Relaxed structures: MgSiO3

A uniaxial stress strained MgSiO3 along [1-100]. Positive strain is tensile. Indices refer to the conventional cell of the ordered crystal (R3c). The atoms and the rest of the lattice relaxed, so that the only stress is the imposed one.

MgSiO3 (R3c), relaxed in revPBE (VASP):
{"group": "R3c", "cell": {"a": 4.902, "c": 12.627}, "sites": [["Mg", "6a", 0, 0, 0.1317], ["O", "18b", 0.0691, 0.3404, 0.9225], ["Si", "6a", 0, 0, 0.3507]]}

MgSiO3 (R3c), relaxed in PBE+D3(BJ) (CP2K):
{"group": "R3c", "cell": {"a": 4.884, "c": 12.381}, "sites": [["Mg", "6a", 0, 0, 0.1258], ["O", "18b", 0.0732, 0.3401, 0.9245], ["Si", "6a", 0, 0, 0.3507]]}

MgSiO3 (R3c), -0.8% uniaxial strain along [1-100], relaxed in PBEsol (our DFT code):
{"group": "Cc", "cell": {"a": 8.326, "b": 4.857, "c": 4.994, "beta": 123.85}, "sites": [["Mg", "4a", 0.119, 0.2492, 0.1082], ["O", "4a", 0.1564, 0.1498, 0.73], ["O", "4a", 0.3618, 0.4443, 0.2304], ["O", "4a", 0.4623, 0.0444, 0.7309], ["Si", "4a", 0.4006, 0.2503, 0.9504]]}

MgSiO3 (R3c), -0.8% uniaxial strain along [1-100], relaxed in revPBE (VASP):
{"group": "Cc", "cell": {"a": 8.422, "b": 4.914, "c": 5.07, "beta": 123.75}, "sites": [["Mg", "4a", 0.1176, 0.2493, 0.1039], ["O", "4a", 0.1572, 0.1487, 0.7321], ["O", "4a", 0.3618, 0.444, 0.2325], ["O", "4a", 0.4634, 0.0454, 0.7331], ["Si", "4a", 0.4, 0.2504, 0.9484]]}

MgSiO3 (R3c), -0.8% uniaxial strain along [1-100], relaxed in PBE+D3(BJ) (CP2K):
{"group": "Cc", "cell": {"a": 8.392, "b": 4.895, "c": 4.995, "beta": 124.15}, "sites": [["Mg", "4a", 0.1236, 0.2492, 0.1217], ["O", "4a", 0.1554, 0.1529, 0.7263], ["O", "4a", 0.362, 0.4463, 0.2267], ["O", "4a", 0.4592, 0.0433, 0.727], ["Si", "4a", 0.3998, 0.2502, 0.9483]]}

MgSiO3 (R3c), -1.6% uniaxial strain along [1-100], relaxed in PBEsol (our DFT code):
{"group": "Cc", "cell": {"a": 8.259, "b": 4.868, "c": 4.992, "beta": 123.65}, "sites": [["Mg", "4a", 0.1182, 0.2483, 0.1069], ["O", "4a", 0.1564, 0.1494, 0.73], ["O", "4a", 0.3616, 0.4442, 0.2307], ["O", "4a", 0.4627, 0.0443, 0.7317], ["Si", "4a", 0.4011, 0.2506, 0.9506]]}

MgSiO3 (R3c), -1.6% uniaxial strain along [1-100], relaxed in revPBE (VASP):
{"group": "Cc", "cell": {"a": 8.354, "b": 4.926, "c": 5.069, "beta": 123.58}, "sites": [["Mg", "4a", 0.1168, 0.2485, 0.1029], ["O", "4a", 0.1571, 0.1485, 0.732], ["O", "4a", 0.3616, 0.4438, 0.2327], ["O", "4a", 0.4639, 0.0455, 0.7339], ["Si", "4a", 0.4006, 0.2509, 0.9485]]}

MgSiO3 (R3c), -1.6% uniaxial strain along [1-100], relaxed in PBE+D3(BJ) (CP2K):
{"group": "Cc", "cell": {"a": 8.324, "b": 4.906, "c": 4.992, "beta": 123.94}, "sites": [["Mg", "4a", 0.1226, 0.2482, 0.1199], ["O", "4a", 0.1554, 0.1526, 0.7263], ["O", "4a", 0.362, 0.446, 0.2273], ["O", "4a", 0.4596, 0.0433, 0.7279], ["Si", "4a", 0.4003, 0.2505, 0.9485]]}

MgSiO3 (R3c), -2.4% uniaxial strain along [1-100], relaxed in PBEsol (our DFT code):
{"group": "Cc", "cell": {"a": 8.192, "b": 4.879, "c": 4.99, "beta": 123.43}, "sites": [["Mg", "4a", 0.1173, 0.2475, 0.1055], ["O", "4a", 0.1565, 0.149, 0.7299], ["O", "4a", 0.3614, 0.4442, 0.231], ["O", "4a", 0.4633, 0.0441, 0.7326], ["Si", "4a", 0.4016, 0.2508, 0.9509]]}

MgSiO3 (R3c), -2.4% uniaxial strain along [1-100], relaxed in revPBE (VASP):
{"group": "Cc", "cell": {"a": 8.287, "b": 4.938, "c": 5.067, "beta": 123.39}, "sites": [["Mg", "4a", 0.116, 0.2478, 0.1017], ["O", "4a", 0.1571, 0.1482, 0.7318], ["O", "4a", 0.3614, 0.4437, 0.2329], ["O", "4a", 0.4644, 0.0456, 0.7348], ["Si", "4a", 0.4012, 0.2513, 0.9487]]}

MgSiO3 (R3c), -2.4% uniaxial strain along [1-100], relaxed in r2SCAN (our DFT code):
{"group": "Cc", "cell": {"a": 8.163, "b": 4.862, "c": 4.986, "beta": 123.37}, "sites": [["Mg", "4a", 0.1162, 0.2476, 0.1021], ["O", "4a", 0.1569, 0.1484, 0.7311], ["O", "4a", 0.3613, 0.444, 0.2323], ["O", "4a", 0.464, 0.0449, 0.7339], ["Si", "4a", 0.4016, 0.2509, 0.9506]]}

MgSiO3 (R3c), -2.4% uniaxial strain along [1-100], relaxed in PBE+D3(BJ) (CP2K):
{"group": "Cc", "cell": {"a": 8.256, "b": 4.917, "c": 4.991, "beta": 123.72}, "sites": [["Mg", "4a", 0.1216, 0.2473, 0.118], ["O", "4a", 0.1556, 0.1522, 0.7265], ["O", "4a", 0.3619, 0.4458, 0.2278], ["O", "4a", 0.4602, 0.0431, 0.7289], ["Si", "4a", 0.4007, 0.2507, 0.9488]]}

MgSiO3 (R3c), -2.4% uniaxial strain along [1-100], other dimensions held, relaxed in PBEsol (our DFT code):
{"group": "Cc", "cell": {"a": 8.192, "b": 4.846, "c": 4.959, "beta": 123.41}, "sites": [["Mg", "4a", 0.1182, 0.2479, 0.1073], ["O", "4a", 0.1564, 0.1491, 0.7293], ["O", "4a", 0.3613, 0.444, 0.2305], ["O", "4a", 0.4628, 0.0441, 0.7314], ["Si", "4a", 0.4013, 0.2505, 0.9515]]}

MgSiO3 (R3c), -2.4% uniaxial strain along [1-100], other dimensions held, relaxed in revPBE (VASP):
{"group": "Cc", "cell": {"a": 8.287, "b": 4.902, "c": 5.035, "beta": 123.27}, "sites": [["Mg", "4a", 0.1169, 0.2481, 0.1032], ["O", "4a", 0.157, 0.1482, 0.7312], ["O", "4a", 0.3614, 0.4435, 0.2323], ["O", "4a", 0.4639, 0.0453, 0.7334], ["Si", "4a", 0.4009, 0.2507, 0.9498]]}

MgSiO3 (R3c), -2.4% uniaxial strain along [1-100], other dimensions held, relaxed in PBE+D3(BJ) (CP2K):
{"group": "Cc", "cell": {"a": 8.256, "b": 4.884, "c": 4.961, "beta": 123.7}, "sites": [["Mg", "4a", 0.1227, 0.2477, 0.1203], ["O", "4a", 0.1554, 0.1524, 0.7257], ["O", "4a", 0.3618, 0.4458, 0.2271], ["O", "4a", 0.4597, 0.043, 0.7276], ["Si", "4a", 0.4005, 0.2504, 0.9493]]}
